Relaxed structures: K3NaNb4O12

In K3NaNb4O12, every K atom was replaced by Li or Cs. Each began in the structure of K3NaNb4O12, and the atoms and the lattice relaxed within its symmetry.

K3NaNb4O12 (Im-3m), unstable to distortion according to a learned potential, relaxed in r2SCAN+rVV10 (VASP):
{"group": "Im-3m", "cell": {"a": 7.952}, "sites": [["K", "6b", 0, 0, 0.5], ["Na", "2a", 0, 0, 0], ["Nb", "8c", 0.25, 0.25, 0.25], ["O", "24h", 0, 0.2489, 0.2489]]}

NaLi3Nb4O12 (Im-3m), unstable to distortion according to a learned potential, relaxed in PBEsol (VASP):
{"group": "Im-3m", "cell": {"a": 7.857}, "sites": [["Li", "6b", 0, 0, 0.5], ["Na", "2a", 0, 0, 0], ["Nb", "8c", 0.25, 0.25, 0.25], ["O", "24h", 0, 0.2503, 0.2503]]}

NaLi3Nb4O12 (Im-3m), unstable to distortion according to a learned potential, relaxed in r2SCAN (VASP):
{"group": "Im-3m", "cell": {"a": 7.87}, "sites": [["Li", "6b", 0, 0, 0.5], ["Na", "2a", 0, 0, 0], ["Nb", "8c", 0.25, 0.25, 0.25], ["O", "24h", 0, 0.2502, 0.2502]]}

NaLi3Nb4O12 (Im-3m), unstable to distortion according to a learned potential, relaxed in r2SCAN+rVV10 (VASP):
{"group": "Im-3m", "cell": {"a": 7.857}, "sites": [["Li", "6b", 0, 0, 0.5], ["Na", "2a", 0, 0, 0], ["Nb", "8c", 0.25, 0.25, 0.25], ["O", "24h", 0, 0.2502, 0.2502]]}

Cs3NaNb4O12 (Im-3m), unstable to distortion according to a learned potential, relaxed in PBEsol (VASP):
{"group": "Im-3m", "cell": {"a": 8.122}, "sites": [["Cs", "6b", 0, 0, 0.5], ["Na", "2a", 0, 0, 0], ["Nb", "8c", 0.25, 0.25, 0.25], ["O", "24h", 0, 0.2465, 0.2465]]}

Cs3NaNb4O12 (Im-3m), unstable to distortion according to a learned potential, relaxed in r2SCAN (VASP):
{"group": "Im-3m", "cell": {"a": 8.161}, "sites": [["Cs", "6b", 0, 0, 0.5], ["Na", "2a", 0, 0, 0], ["Nb", "8c", 0.25, 0.25, 0.25], ["O", "24h", 0, 0.2462, 0.2462]]}

Cs3NaNb4O12 (Im-3m), unstable to distortion according to a learned potential, relaxed in r2SCAN+rVV10 (VASP):
{"group": "Im-3m", "cell": {"a": 8.141}, "sites": [["Cs", "6b", 0, 0, 0.5], ["Na", "2a", 0, 0, 0], ["Nb", "8c", 0.25, 0.25, 0.25], ["O", "24h", 0, 0.2462, 0.2462]]}
